Trigonal Na2CoV3O8 from first principles

The starting structure is that of Li2MnV3O8 (R3), with Mn replaced by Co, and Li replaced by Na.

VASP relaxed the atoms and the lattice in PBE+U, with PBE PAW potentials (O, Na_pv, V_pv, Co), a 520 eV cutoff, Gaussian smearing of 0.05 eV, U = 3.25 eV on V d, U = 3.32 eV on Co d and 5×5×5 k-points along the computed cell's own vectors. r2SCAN was run once at that geometry, with no U, from the same starting spins. The spins are collinear and spin–orbit coupling is left out, so no moment has an orbital part. An atom's moment is the part within a sphere round it, so the atoms' moments needn't add up to the cell's. In a test, such moments on V to Ni lay typically 0.2 to 0.4 μB from measured ordered moments. In a test, a search of spin orders like the one below ended with antiparallel spins for three in four known antiferromagnets, and with parallel ones for seven in eight ferromagnets.

Computing times, on virtual CPUs of a shared server
Method | k-points | Work | Runs | Total CPU time
PBE+U (VASP) | 5×5×5 | 1 cell of 28 atoms, relaxed | 18 | 61 h
r2SCAN (VASP) | 5×5×5 | 1 cell of 28 atoms, fixed geometry | 1 | 2.8 h
A total includes any relaxation, mostly from another method's geometry, and further runs for band edges, spin states, other properties or references, whose cells and meshes can differ.

The PBE+U formation energy is against the pure elements, each relaxed by the same method but with no U on V or Co. It includes the fitted corrections of Wang et al. (2021) that the Materials Project uses: −0.687 eV for each O, −1.700 eV for each V and −1.638 eV for each Co. In a test on known compounds, such values lay typically 0.05 eV per atom from measured enthalpies, and over 0.18 in one case of ten. It doesn't show whether the crystal is stable against other compounds.

The crystal is trigonal (R3c). Its 28-atom cell in fractional coordinates:
a, b, c = 5.995, 5.995, 11.151 Å; α, β, γ = 90°, 105.59°, 120°
O 0.2657 0.1329 0.3986
O 0.2657 0.6329 0.8986
O 0.7392 0.3696 0.1088
O 0.7392 0.8696 0.6088
O 0.2597 0.8987 0.5919
O 0.2309 0.3987 0.0919
O 0.2309 0.3322 0.5919
O 0.2597 0.861 0.0919
O 0.6932 0.361 0.5919
O 0.6932 0.8322 0.0919
O 0.2851 0.1566 0.8997
O 0.2851 0.6285 0.3997
O 0.743 0.1285 0.8997
O 0.7712 0.6566 0.3997
O 0.7712 0.6145 0.8997
O 0.743 0.1145 0.3997
Na 0.1279 0.064 0.1919
Na 0.1279 0.564 0.6919
Na 0.4998 0.2499 0.7497
Na 0.4998 0.7499 0.2497
V 0.0035 0.009 0.5002
V 0.0035 0.4945 0.0002
V 0.4912 0.9945 0.5002
V 0.5058 0.509 0.0002
V 0.5058 0.4967 0.5002
V 0.4912 0.9967 0.0002
Co 0.884 0.942 0.8261
Co 0.884 0.442 0.3261

Spin moments in μB, in the same order of atoms:
PBE+U: 0.00 0.00 −0.02 −0.02 −0.06 −0.06 −0.06 −0.06 −0.06 −0.06 −0.06 −0.06 −0.06 −0.06 −0.06 −0.06 0.00 0.00 0.00 0.00 1.02 1.02 1.02 1.02 1.02 1.02 −2.69 −2.69
r2SCAN: 0.02 0.02 −0.02 −0.02 −0.06 −0.06 −0.06 −0.06 −0.06 −0.06 −0.08 −0.08 −0.08 −0.08 −0.08 −0.08 0.00 0.00 0.00 0.00 1.00 1.00 1.00 1.00 1.00 1.00 −2.63 −2.63

Property | Method and value
Net spin moment of the 28-atom cell | PBE+U gives 0.00 μB, r2SCAN gives 0.00 μB
Formation energy | PBE+U gives −2.206 eV/atom
Volume | PBE+U gives 11.78 Å³ per atom

In PBE+U the state given has antiparallel spins that cancel, and a gap at the computed k-points. Its spins started with sizes of 3 μB on V and 0.6 μB on Co. The crystal was first relaxed from a start with parallel spins, and two other patterns of signs were then tried at that geometry. The lower lay 5 meV per atom of Co or V below the first state, so it was relaxed in its turn and is the one given. The first had parallel spins, with a net moment of 12.00 μB for this cell. So small a difference leaves the true order open. The relaxation kept the symmetry of the atoms and their starting spins. Any distortions of under 0.02 Å were then averaged out. The crystal started in the space group R3 and ended in R3c. That change may belong to this one state at 0 K, and need not be seen in a sample.